In2SnTe5 (P1)

In2SnTe5 was derived from In2SnSe5 (P1) by replacing Se by Te.

HSE06: hybrid DFT (our DFT code), gave the structure
r2SCAN: meta-GGA DFT (our DFT code), relaxed for itself
PET-MAD-S 1.6: machine-learned potential, relaxed for itself

Computing times, on virtual CPUs of a shared AMD EPYC server
Method | k-points | One run
HSE06 (our DFT code) | 3×3×3 | 86 s on 2 CPUs
r2SCAN (our DFT code) | 4×4×4 | 2.5 min on 1 CPU
mBJ (VASP) | 4×4×4 | not given
v2-sregTM (VASP) | 4×4×4 | not given
HISS (our DFT code) | 3×3×3 | 1.7 min on 2 CPUs
PET-MAD-S 1.6 | n/a | under 1 s on 1 CPU
One run is the wall time to compute the 8-atom cell from scratch, at fixed geometry with those k-points, plus any analysis of its bands, orbitals and charges, which differs between methods. Semilocal runs correct the energies, forces and stresses of HSE06 (our DFT code) and HISS (our DFT code) for a coarse k-mesh, and a single run's time leaves them out.

An atom moved by 0.8 Å as the cell relaxed, so its bonds may not be those that it was built with. Spin-orbit coupling is left out of the properties listed below, though the crystal holds Te. The HSE06 k-mesh is coarse, which can put its gap about 0.05 eV off.

The crystal is triclinic, P1 (No. 1), with a = 7.154 Å, b = 7.366 Å, c = 7.410 Å, α = 69.2°, β = 75.1°, γ = 65.0°. Its sites are Te (0.989, 0.438, 0.930), (0.625, 0.110, 0.859), (0.366, 0.794, 0.727), (0.936, 0.771, 0.288), (0.557, 0.279, 0.468); In (0.023, 0.046, 0.929), (0.204, 0.602, 0.566); Sn (0.334, 0.446, 0.075). In has 4 Te at 2.76 to 2.87 Å; Sn has 5 Te at 2.96 to 3.31 Å.

At 0 K, HSE06 finds no imaginary vibration at the zone centre.

Band gap (eV): HSE06 gives 1.12, r2SCAN gives 0.70
Formation energy (eV/atom): HSE06 gives −0.270, r2SCAN gives −0.268, PET-MAD-S 1.6 gives −0.285
Volume per atom (Å³): HSE06 gives 41.02, r2SCAN gives 40.53, PET-MAD-S 1.6 gives 40.09
Bulk modulus (GPa): PET-MAD-S 1.6 gives 15
Harmonic-mean electron mass (m_e): r2SCAN gives 0.580

In HSE06 the gap is indirect. Local-orbital LDA in the program CP2K disagrees on the band gap, giving 0.25 eV. PBEsol in our DFT code disagrees on the band gap, giving 0.27 eV.